InGa3B2P6 (C2)

InGa3B2P6 was built from InGa3Al2P6 (C2; itself made from GaAlP2 by substitution) by replacing Al by B.

Our DFT code relaxed the cell in r2SCAN, with our DFT code's soft PAW datasets, plane waves to 500 eV, Gaussian smearing of 0.02 eV. That geometry also served for the hybrid HSE06@PBE (GPAW). A copy was also relaxed with PBEsol (our DFT code).

Computing times, on virtual CPUs of a shared Intel Xeon (Granite Rapids) server
Method | k-points | One run
r2SCAN (our DFT code) | 5×5×3 | 3.4 min on 1 CPU
PBEsol (our DFT code) | 5×5×3 | 2.2 min on 1 CPU
HSE06@PBE (GPAW) | 3×3×2 | not given
One run is the wall time to compute the 12-atom cell from scratch, at fixed geometry with those k-points, plus any analysis of its bands, orbitals and charges, which differs between methods.

The formation energy's elemental references include orthorhombic P.

The crystal is monoclinic (C2). Its primitive cell in fractional coordinates:
a, b, c = 6.36, 6.36, 7.378 Å; α, β, γ = 106.5°, 106.5°, 48.47°
B 0.6764 0.6761 0.8536
B 0.3239 0.3236 0.1464
P 0.0622 0.5768 0.9312
P 0.4232 0.9378 0.0688
P 0.4864 0.8788 0.6208
P 0.7256 0.3181 0.7748
P 0.6819 0.2744 0.2252
P 0.1212 0.5136 0.3792
Ga 0.9939 0.0061 0
Ga 0.3343 0.3351 0.6753
Ga 0.6649 0.6657 0.3247
In 0.006 0.994 0.5

Property | r2SCAN | HSE06@PBE | PBEsol
Band gap (eV) | 1.27 | 1.68 | 0.89
Formation energy (eV/atom) | −0.331 | n/a | −0.248
Volume per atom (Å³) | 17.69 | n/a | 17.46
Bulk modulus (GPa) | n/a | n/a | 101

In r2SCAN the gap is direct; the valence edge is mainly P p.

At 0 K, r2SCAN finds no imaginary vibration at the zone centre.